Orthorhombic VCr3B2 from first principles

VCr3B2 was derived from Cr2B (I4/mcm) by replacing 25% of the Cr by V in an ordered pattern.

Structure relaxed by r2SCAN in our DFT code. Also run on that structure: RPA@r2SCAN (VASP). Relaxed separately: the hybrid HSE06 (our DFT code) and PBEsol (our DFT code).

Computing times, on virtual CPUs of a shared AMD EPYC server
Method | k-points | One run
r2SCAN (our DFT code) | 12×12×12 | 2.3 min on 1 CPU
PBEsol (our DFT code) | 12×12×12 | 68 s on 1 CPU
LAK (VASP) | 12×12×12 | not given
HSE06 (our DFT code) | 10×10×10 | 88 s on 6 CPUs
RPA@r2SCAN (VASP) | n/a | not given
One run is the wall time to compute the 6-atom cell from scratch, at fixed geometry with those k-points, plus any analysis of its bands, orbitals and charges, which differs between methods. The RPA's time for a cell covers about twenty starts of its program, on the primitive cell and several k-meshes, which count as one run.

The properties listed below are for a state with no moment on Cr. The RPA's numerical error is about 5 meV per atom in a crystal with a clear gap and 15 in one without, or at times three times that, so it doesn't resolve smaller differences. Its formation energies count from magnetic elements whose own energies can be 0.1 to 0.2 eV per atom off. HSE06 tends to make a metal's bands too wide and its moments too large, so a GGA is often nearer to measurement. The density of states is a broadened average over interpolated bands, and can be 20% or more from the value at the Fermi level itself.

data_VCr3B2
_symmetry_space_group_name_H-M 'Fmm2'
_symmetry_Int_Tables_number 42
_cell_length_a 4.292
_cell_length_b 7.32
_cell_length_c 7.276
_cell_angle_alpha 90
_cell_angle_beta 90
_cell_angle_gamma 90
loop_
_atom_site_label
_atom_site_fract_x
_atom_site_fract_y
_atom_site_fract_z
B1 0.25 0.25 0.2519
V1 0 0 0.165
Cr1 0 0 0.8288
Cr2 0 0.3308 0.0012

At 0 K, r2SCAN finds it unstable, with imaginary vibration at the zone centre (down to 155i cm⁻¹).

Property | Method and value
Formation energy (eV/atom) | r2SCAN gives −0.318, HSE06 gives 0.061, PBEsol gives −0.469, RPA@r2SCAN gives −0.421
Volume per atom (Å³) | r2SCAN gives 9.52, HSE06 gives 9.35, PBEsol gives 9.40
Density of states within 0.4 eV of E_F (states/eV per atom) | r2SCAN gives 0.71, HSE06 gives 0.44, PBEsol gives 0.78

It has no band gap in r2SCAN, and the states at the Fermi level are mainly Cr d. It has none in HSE06 either.